Computed properties of CaZn2SO6 (R-3)

This crystal was modelled from CaZn2TeO6 (R3) by replacing Te by S.

Method
The geometry is from r2SCAN (our DFT code, 500 eV cutoff) under symmetry constraints. Single-point runs followed with the hybrid HSE06 (VASP). Values from PBEsol (our DFT code) and the machine-learned potential MACE-MPA-0+D3(BJ) follow a separate relaxation.

Computing times, on virtual CPUs of a shared AMD EPYC server
Method | k-points | One run
r2SCAN (our DFT code) | 6×6×6 | 50 s on 1 CPU
PBEsol (our DFT code) | 6×6×6 | 30 s on 1 CPU
r2SCAN+D3(BJ) (our DFT code) | 6×6×6 | 25 s on 1 CPU
HSE06 (VASP) | 3×3×3 | not given
DD-r2SCANH (VASP) | 3×3×3 | not given
MACE-MPA-0+D3(BJ) | n/a | 1 s on 1 CPU
One run is the wall time to compute the 10-atom cell from scratch, at fixed geometry with those k-points, plus any analysis of its bands, orbitals and charges, which differs between methods. One run of DD-r2SCANH (VASP) leaves out the run for its permittivity.

An atom moved by 1.3 Å as the cell relaxed, so its bonds may not be those that it was built with. The formation energy's elemental references include the S8 molecule.

Properties
Property | r2SCAN | HSE06 | PBEsol | MACE-MPA-0+D3(BJ)
Band gap (eV) | 3.38 | 4.68 | 2.77 | n/a
Formation energy (eV/atom) | −1.653 | n/a | −1.592 | n/a
Volume per atom (Å³) | 11.05 | n/a | 10.99 | 11.22
Mean static permittivity | 11.7 | n/a | 12.6 | n/a
Bulk modulus (GPa) | n/a | n/a | 117 | 107
Harmonic-mean electron mass (m_e) | 0.397 | n/a | 0.388 | n/a

In r2SCAN the gap is indirect; the valence edge is mainly O p. The hybrid DD-r2SCANH in the program VASP disagrees on the band gap, giving 6.15 eV.

Stability
At 0 K, r2SCAN finds no imaginary vibration at the zone centre.

Structure
{"space_group": "R-3 (No. 148, hexagonal axes)", "abc_angstrom": [4.98, 4.98, 15.433], "angles": [90, 90, 120], "sites": [["O", "18f", 0.0705, 0.3766, 0.1036], ["Ca", "3a", 0, 0, 0], ["Zn", "6c", 0, 0, 0.1977], ["S", "3b", 0, 0, 0.5]]}

Ca has 6 O at 2.35 Å; Zn has 6 O at 1.98 to 2.26 Å; S has 6 O at 1.69 Å.